Relaxed structures: SnO2

In SnO2, a fraction x of the Sn atoms was replaced by Ge. Every composition used one cell of 12 atoms with 4 of these sites, and the atoms and the lattice relaxed.

SnO2 (P42/mnm), relaxed in PBEsol+D3(BJ) (SIESTA):
{"group": "P4_2/mnm", "cell": {"a": 4.781, "c": 3.254}, "sites": [["O", "4f", 0.193, 0.807, 0.5], ["Sn", "2a", 0, 0, 0]]}

Sn3GeO8 (Immm), relaxed in PBEsol (VASP):
{"group": "Immm", "cell": {"a": 6.27, "b": 6.631, "c": 6.646}, "sites": [["Ge", "2d", 0, 0.5, 0], ["O", "4g", 0, 0.2026, 0], ["O", "4h", 0, 0.3031, 0.5], ["O", "8m", 0.2326, 0.5, 0.1871], ["Sn", "2c", 0, 0, 0.5], ["Sn", "4e", 0.2495, 0.5, 0.5]]}

Sn3GeO8 (Immm), relaxed in PBEsol+D3(BJ) (SIESTA):
{"group": "Immm", "cell": {"a": 6.343, "b": 6.642, "c": 6.661}, "sites": [["Ge", "2d", 0, 0.5, 0], ["O", "4g", 0, 0.2021, 0], ["O", "4h", 0, 0.3039, 0.5], ["O", "8m", 0.2331, 0.5, 0.1868], ["Sn", "2c", 0, 0, 0.5], ["Sn", "4e", 0.2498, 0.5, 0.5]]}

SnGeO4 (I41md), relaxed in PBEsol (VASP):
{"group": "I4_1md", "cell": {"a": 6.528, "c": 6.106}, "sites": [["Ge", "4a", 0, 0, 0.2477], ["O", "8b", 0, 0.1899, 0.0176], ["O", "8b", 0, 0.1943, 0.4833], ["Sn", "4a", 0, 0, 0.7504]]}

SnGeO4 (I41md), relaxed in PBEsol+D3(BJ) (SIESTA):
{"group": "I4_1md", "cell": {"a": 6.542, "c": 6.171}, "sites": [["Ge", "4a", 0, 0, 0.248], ["O", "8b", 0, 0.1895, 0.0173], ["O", "8b", 0, 0.1942, 0.4836], ["Sn", "4a", 0, 0, 0.7502]]}

SnGe3O8 (Immm), relaxed in PBEsol (VASP):
{"group": "Immm", "cell": {"a": 5.948, "b": 6.345, "c": 6.444}, "sites": [["Ge", "2b", 0, 0.5, 0.5], ["Ge", "4f", 0.2475, 0, 0.5], ["O", "4i", 0, 0, 0.3147], ["O", "4j", 0, 0.5, 0.1891], ["O", "8n", 0.2334, 0.3005, 0.5], ["Sn", "2a", 0, 0, 0]]}

SnGe3O8 (Immm), relaxed in PBEsol+D3(BJ) (SIESTA):
{"group": "Immm", "cell": {"a": 6.012, "b": 6.355, "c": 6.458}, "sites": [["Ge", "2b", 0, 0.5, 0.5], ["Ge", "4f", 0.2478, 0, 0.5], ["O", "4i", 0, 0, 0.315], ["O", "4j", 0, 0.5, 0.1892], ["O", "8n", 0.2335, 0.3008, 0.5], ["Sn", "2a", 0, 0, 0]]}

GeO2 (P42/mnm), relaxed in PBEsol+D3(BJ) (SIESTA):
{"group": "P4_2/mnm", "cell": {"a": 4.433, "c": 2.917}, "sites": [["Ge", "2a", 0, 0, 0], ["O", "4f", 0.1936, 0.8064, 0.5]]}
